Relaxed structures: CdMnTe2

Films of CdMnTe2 with (11-20) faces were cut to different thicknesses. Each has the bulk's composition, and bare surfaces. The in-plane lattice was held at the bulk's, and all atoms relaxed.

The (11-20) surface of CdMnTe2 (P3m1), 4.5 Å film, spin-polarized, not the ground state, relaxed in PBEsol (VASP):
8
Lattice="7.3166 0 0 0 7.821 0 0 0 15.2513" pbc="T T F"
Te 1.122 6.491 6.202
Te 4.637 1.307 6.31
Cd 7.202 0.909 7.255
Mn 3.501 6.935 7.275
Mn 3.501 3.024 7.977
Cd 7.202 4.819 7.996
Te 4.637 5.218 8.941
Te 1.122 2.581 9.05

The (11-20) surface of CdMnTe2 (P3m1), 6.8 Å film, spin-polarized, not the ground state, relaxed in PBEsol (VASP):
12
Lattice="7.3166 0 0 0 7.821 0 0 0 17.5027" pbc="T T F"
Te 1.034 6.34 6.271
Te 4.517 1.467 6.38
Cd 7.128 0.871 6.964
Mn 3.479 6.952 7.047
Mn 3.829 2.541 8.751
Te 1.107 2.601 8.751
Te 4.623 5.204 8.751
Cd 0.196 5.321 8.751
Cd 7.128 0.871 10.539
Mn 3.479 6.952 10.455
Te 4.517 1.467 11.123
Te 1.034 6.34 11.232

The (11-20) surface of CdMnTe2 (P3m1), 9.0 Å film, spin-polarized, not the ground state, relaxed in PBEsol (VASP):
16
Lattice="7.3166 0 0 0 7.821 0 0 0 19.754" pbc="T T F"
Te 1.051 6.413 6.225
Te 4.495 1.412 6.365
Cd 7.075 0.85 7.091
Mn 3.373 7.032 7.32
Cd 0.122 5.256 8.576
Mn 3.795 2.556 8.67
Te 1.094 2.597 8.813
Te 4.603 5.167 8.827
Te 4.603 1.257 10.927
Te 1.094 6.508 10.941
Mn 3.795 6.466 11.084
Cd 0.122 1.346 11.178
Mn 3.373 3.122 12.434
Cd 7.075 4.76 12.663
Te 4.495 5.323 13.389
Te 1.051 2.502 13.529
